Crystal record: WPt2Se5Te (Cm)

WPt2Se5Te was modelled from SnPt2Se5Te (Cm; itself made from PtSe2 by substitution) by replacing Sn by W.

How was it computed?
VASP relaxed the cell in rev-vdW-DF2, with PBE PAW potentials (Se, Te, W_sv, Pt), a 450 eV cutoff, Gaussian smearing of 0.1 eV.

Computing times, on virtual CPUs of a shared server
Method | k-points | One run
rev-vdW-DF2 (VASP) | 8×8×4 | not given
rSCAN (GPAW) | 8×8×4 | 9.1 min on 8 CPUs
One run is the wall time to compute the 9-atom cell from scratch, at fixed geometry with those k-points, plus any analysis of its bands, orbitals and charges, which differs between methods.

The cell's proportions changed by 23% as it relaxed. A machine-learned potential finds that this structure, once disturbed, distorts and gains at least 23 meV per atom. The density of states is a broadened average over interpolated bands, and can be 20% or more from the value at the Fermi level itself.

Where are the atoms?
data_WPt2Se5Te
_symmetry_space_group_name_H-M 'Cm'
_symmetry_Int_Tables_number 8
_cell_length_a 13.517
_cell_length_b 3.64
_cell_length_c 8.643
_cell_angle_alpha 90
_cell_angle_beta 105.28
_cell_angle_gamma 90
loop_
_atom_site_label
_atom_site_fract_x
_atom_site_fract_y
_atom_site_fract_z
Se1 0.2035 0 0.13
Se2 0.8181 0 0.8683
Se3 0.5252 0 0.8269
Se4 0.1502 0 0.5106
Se5 0.4561 0 0.2085
W1 0.6417 0 0.2921
Te1 0.8581 0 0.4617
Pt1 0.0092 0 0.0292
Pt2 0.3378 0 0.6726

What does the calculation predict?
Formation energy (eV/atom): rev-vdW-DF2 gives −0.211
Volume per atom (Å³): rev-vdW-DF2 gives 22.79
Density of states at E_F (states/eV per atom): rev-vdW-DF2 gives 0.66

It has no band gap in rev-vdW-DF2, and the states at the Fermi level are mainly Pt d, Se p and W d.